Computed properties of TiSi2C2Sn (Imm2)

TiSi2C2Sn was built from GeSi2C2Sn (Imm2; itself made from SiC by substitution) by replacing Ge by Ti.

We optimised the atoms and lattice with plane-wave PBEsol in our DFT code, keeping the symmetry. We then ran r2SCAN (VASP) on the result. For comparison we relaxed it with the machine-learned potential MACE-MPA-0.

Computing times, on virtual CPUs of a shared Intel Xeon (Granite Rapids) server
Method | k-points | One run
PBEsol (our DFT code) | 12×12×12 | 3.5 min on 2 CPUs
r2SCAN (VASP) | 12×12×12 | not given
MACE-MPA-0 | n/a | under 1 s on 1 CPU
One run is the wall time to compute the 6-atom cell from scratch, at fixed geometry with those k-points, plus any analysis of its bands, orbitals and charges, which differs between methods.

The cell's proportions changed by 36% as it relaxed. A machine-learned potential finds that this structure, once disturbed, distorts and gains at least 68 meV per atom. The density of states is a broadened average over interpolated bands, and can be 20% or more from the value at the Fermi level itself. The formation energy's elemental references include diamond-cubic C. Bulk TiSi2C2Sn was computed with parallel spins. At its relaxed geometry under PBEsol, the lower of two antiparallel starts ends within 15 meV per magnetic atom, so the true order is left open.

Property | PBEsol | MACE-MPA-0 | r2SCAN
Formation energy (eV/atom) | 0.210 | 0.137 | n/a
Spin moment per atom (μB) | 0.17 | n/a | 0.22
Volume per atom (Å³) | 14.73 | 14.92 | n/a
Density of states at E_F (states/eV per atom) | 0.50 | n/a | 0.36

It has no band gap in PBEsol.

At 0 K, MACE-MPA-0 finds it unstable against strain. In PBEsol it is unstable against its elements.

The crystal is orthorhombic (Imm2). Its primitive cell in fractional coordinates:
a, b, c = 3.045, 3.105, 9.595 Å; α, β, γ = 99.31°, 80.87°, 90°
C 0.0324 0.9676 0.9351
C 0.6474 0.3526 0.7053
Si 0.2067 0.2933 0.5866
Si 0.5885 0.9115 0.823
Ti 0.3227 0.6773 0.3546
Sn 0.9523 0.5477 0.0954